Computed properties of Ta2V4CN2 (C2)

This crystal was derived from Ta2Nb4CN2 (C2; itself made from Nb2N by substitution) by replacing Nb by V.

Method
The geometry is from r2SCAN (500 eV cutoff) under symmetry constraints. Values from PBEsol follow a separate relaxation.

Computing times, on virtual CPUs of a shared AMD EPYC server
Method | k-points | One run
r2SCAN | 7×7×6 | 76 s on 1 CPU
PBEsol | 7×7×6 | 51 s on 1 CPU
r2SCAN+SOC | 7×7×6 | 93 s on 2 CPUs
HSE06 | 7×7×6 | 1.6 min on 4 CPUs
HSE12s | 7×7×6 | 1.8 min on 4 CPUs
PBEsol+DMFT (w2dynamics) | 8×8×8 | not given
One run is the wall time to compute the 9-atom cell from scratch, at fixed geometry with those k-points, plus any analysis of its bands, orbitals and charges, which differs between methods. DMFT's k-points and times are for primitive cells, which can have fewer atoms, and one run covers its bands and all the iterations of its loop.

The formation energy's elemental references include diamond-cubic C. The resistivity is only the part that phonons cause in a perfect, ordered crystal, by the Boltzmann equation with harmonic phonons and no thermal expansion. In tests, half of 74 compounds measured 1.1 to 2 times r2SCAN's value, or 1.2 to 2.1 times PBEsol's, in part from their defects. A quarter measured more, carbides often several times as much, and a few about a third less than was computed. Spin-orbit coupling is left out, and can matter with Ta: in tests with Ta, W, Re, Ir and Pt, leaving it out put the resistivity 4 to 36% low. The mean over directions is the inverse of the mean conductivity, and is near a polycrystal's value.

Structure
data_Ta2V4CN2
_symmetry_space_group_name_H-M 'C2'
_symmetry_Int_Tables_number 5
_cell_length_a 5.048
_cell_length_b 8.803
_cell_length_c 4.671
_cell_angle_alpha 90
_cell_angle_beta 91.83
_cell_angle_gamma 90
loop_
_atom_site_label
_atom_site_fract_x
_atom_site_fract_y
_atom_site_fract_z
C1 0 0.6599 0.5
N1 0 0.33 0.5
N2 0 0.0088 0
V1 0.3359 0.0007 0.2503
V2 0.1699 0.1669 0.7546
Ta1 0.3215 0.333 0.2404

Stability
At 0 K, r2SCAN finds no imaginary vibration in a supercell of 108 atoms.

Properties
Formation energy (eV/atom): r2SCAN gives −0.892, PBEsol gives −0.894
Volume per atom (Å³): r2SCAN gives 11.52, PBEsol gives 11.34
Resistivity from phonons at 300 K (mean over directions), in μΩ cm: r2SCAN gives 32.8, PBEsol gives 30.9
Bulk modulus (GPa): PBEsol gives 281

It has no band gap in r2SCAN, and the states at the Fermi level are mainly V d. It has none in HSE06 or HSE12s either. Dynamical mean-field theory (PBEsol+DMFT in w2dynamics; U = 5.8 eV and J = 0.64 eV on V d; a static U of 6 eV on N p) describes the paramagnet at 600 K. Such results depend on U and J, and some true Mott insulators stay metals. The paramagnet is a Fermi liquid. It has a mass enhancement of 1.2 and no large unscreened d moment.